Relaxed structures: In5GaSe6

One point defect at a time was put into a sheet of In5GaSe6: Ga-on-Se antisite (site 5 of 6); In vacancy (site 4 of 5). The perfect cell has 36 atoms. Its lattice was held, and the atoms relaxed.

A sheet of In5GaSe6, relaxed in r2SCAN:
36
Lattice="2.2555 -11.7433 0 9.0608 7.8285 0 0 0 18.4608" pbc="T T F"
Se 6.783 -4.785 6.534
Se 6.031 -0.871 6.534
Se 5.279 3.043 6.534
Se 3.726 -7.402 6.606
Se 2.975 -3.488 6.606
Se 2.223 0.427 6.606
Se 9.838 -2.169 6.688
Se 9.087 1.745 6.688
Se 8.335 5.66 6.688
In 8.269 -6.529 7.843
In 4.531 -5.218 7.837
In 7.517 -2.615 7.843
In 3.779 -1.304 7.837
In 6.765 1.299 7.843
In 3.027 2.611 7.837
In 1.514 -7.827 8.006
In 0.763 -3.912 8.006
In 0.011 0.002 8.006
In 5.25 -9.139 10.626
Ga 1.534 -7.823 10.642
In 8.28 -6.527 10.63
In 4.498 -5.224 10.626
Ga 0.782 -3.909 10.642
In 7.528 -2.613 10.63
In 3.747 -1.31 10.626
Ga 0.03 0.006 10.642
In 6.776 1.302 10.63
Se 9.917 -2.154 11.729
Se 9.166 1.76 11.729
Se 8.414 5.675 11.729
Se 3.643 -7.418 11.85
Se 2.891 -3.504 11.85
Se 2.139 0.411 11.85
Se 6.772 -4.787 11.943
Se 6.021 -0.873 11.943
Se 5.269 3.041 11.943

A neutral Ga-on-Se antisite (site 5 of 6) in a sheet of In5GaSe6, 36-atom cell, spin-polarized, relaxed in r2SCAN:
36
Lattice="2.2555 -11.7433 0 9.0608 7.8285 0 0 0 18.4608" pbc="T T F"
Se 6.766 -4.781 6.521
Se 6.017 -0.882 6.521
Se 3.687 -7.378 6.552
Se 2.195 0.39 6.552
Se 2.981 -3.486 6.668
Se 9.828 -2.171 6.716
Se 9.086 1.762 6.674
Se 5.217 3.031 6.688
Se 8.341 5.644 6.674
In 4.535 -5.253 7.85
In 7.494 -2.619 7.847
In 3.77 -1.27 7.85
In 5.121 -9.163 7.867
In 8.276 -6.484 7.854
In 6.789 1.26 7.854
In 1.511 -7.809 8.002
In 0.015 -0.015 8.002
In 9.808 3.913 8.026
Ga 1.545 -7.809 10.641
In 4.539 -5.265 10.642
In 7.523 -2.614 10.633
In 3.769 -1.257 10.642
Ga 0.046 -0.002 10.641
In 5.043 -9.179 10.666
In 8.423 -6.379 10.655
Ga 0.808 -3.904 10.663
In 6.964 1.217 10.655
Ga 5.214 3.031 11.317
Se 9.921 -2.153 11.706
Se 2.942 -3.494 11.822
Se 9.253 1.766 11.797
Se 8.497 5.702 11.797
Se 3.581 -7.394 11.915
Se 2.091 0.365 11.915
Se 6.79 -4.769 11.988
Se 6.043 -0.884 11.988

A neutral Ga-on-Se antisite (site 5 of 6) in a sheet of In5GaSe6, 36-atom cell, spin-polarized, relaxed in PBEsol:
36
Lattice="2.2343 -11.633 0 8.9734 7.7546 0 0 0 18.4608" pbc="T T F"
Se 6.699 -4.733 6.494
Se 5.959 -0.877 6.494
Se 3.669 -7.311 6.562
Se 2.189 0.395 6.562
Se 2.949 -3.454 6.668
Se 9.748 -2.149 6.703
Se 9.019 1.739 6.654
Se 5.212 3.011 6.693
Se 8.276 5.604 6.654
In 7.426 -2.594 7.835
In 5.123 -9.068 7.867
In 8.213 -6.388 7.87
In 4.505 -5.195 7.864
In 3.75 -1.261 7.864
In 6.752 1.221 7.87
In 1.505 -7.737 8.015
In 0.022 -0.011 8.015
In 9.704 3.874 8.032
In 4.981 -9.095 10.65
Ga 1.523 -7.738 10.637
In 4.487 -5.206 10.636
In 7.45 -2.59 10.602
In 3.729 -1.258 10.636
Ga 0.037 -0.003 10.637
In 8.287 -6.273 10.652
Ga 0.761 -3.874 10.651
In 6.863 1.141 10.652
Ga 5.196 3.008 11.286
Se 9.819 -2.135 11.72
Se 2.883 -3.467 11.828
Se 9.139 1.737 11.804
Se 8.387 5.65 11.804
Se 3.554 -7.321 11.93
Se 2.078 0.361 11.93
Se 6.697 -4.686 12.013
Se 5.974 -0.922 12.013

A neutral In vacancy (site 4 of 5) in a sheet of In5GaSe6, 36-atom cell, spin-polarized, relaxed in r2SCAN:
35
Lattice="2.2555 -11.7433 0 9.0608 7.8285 0 0 0 18.4608" pbc="T T F"
Se 6.772 -4.738 6.529
Se 6.039 -0.92 6.529
Se 3.04 -3.475 6.616
Se 5.272 3.042 6.585
Se 9.906 -2.156 6.671
Se 9.272 1.751 6.683
Se 8.509 5.723 6.683
Se 4.098 -7.671 7.486
Se 2.468 0.815 7.486
In 6.842 1.331 7.629
In 6.097 5.213 7.629
In 7.587 -2.602 7.851
In 4.593 -5.131 7.979
In 0.855 -3.895 8.039
In 3.869 -1.361 7.979
In 2.261 -11.702 8.099
In 1.524 -7.866 8.099
In 4.92 -9.202 9.697
In 8.229 -6.47 10.439
In 6.75 1.229 10.439
In 4.431 -5.174 10.745
Ga 0.766 -3.912 10.695
Ga 11.215 -3.923 10.711
In 7.515 -2.616 10.651
In 3.703 -1.381 10.745
Ga 10.467 -0.03 10.711
Se 4.895 2.97 11.187
Se 3.667 -7.569 11.587
Se 2.106 0.56 11.587
Se 9.041 1.777 11.718
Se 8.304 5.613 11.718
Se 6.79 -4.823 11.939
Se 9.837 -2.169 11.863
Se 6.024 -0.833 11.939
Se 2.797 -3.522 12.04

A neutral In vacancy (site 4 of 5) in a sheet of In5GaSe6, 36-atom cell, spin-polarized, relaxed in PBEsol:
35
Lattice="2.2343 -11.633 0 8.9734 7.7546 0 0 0 18.4608" pbc="T T F"
Se 6.709 -4.69 6.505
Se 5.983 -0.914 6.505
Se 2.991 -3.446 6.598
Se 5.164 3.002 6.579
Se 9.829 -2.133 6.654
Se 9.174 1.737 6.653
Se 8.42 5.663 6.653
Se 4.099 -7.625 7.518
Se 2.472 0.845 7.518
In 6.765 1.317 7.653
In 6.027 5.161 7.653
In 7.522 -2.576 7.847
In 4.557 -5.067 7.971
In 0.826 -3.862 8.046
In 3.845 -1.361 7.971
In 2.238 -11.603 8.098
In 1.504 -7.782 8.098
In 4.903 -9.11 9.739
In 8.157 -6.413 10.423
In 6.691 1.224 10.423
In 7.441 -2.592 10.623
In 4.391 -5.123 10.736
Ga 0.745 -3.878 10.68
Ga 11.103 -3.902 10.703
In 3.671 -1.37 10.736
Ga 10.357 -0.018 10.703
Se 4.852 2.942 11.245
Se 3.636 -7.498 11.598
Se 2.089 0.557 11.598
Se 8.949 1.761 11.746
Se 8.22 5.557 11.746
Se 6.729 -4.774 11.934
Se 9.742 -2.15 11.857
Se 5.971 -0.828 11.934
Se 2.765 -3.49 12.038
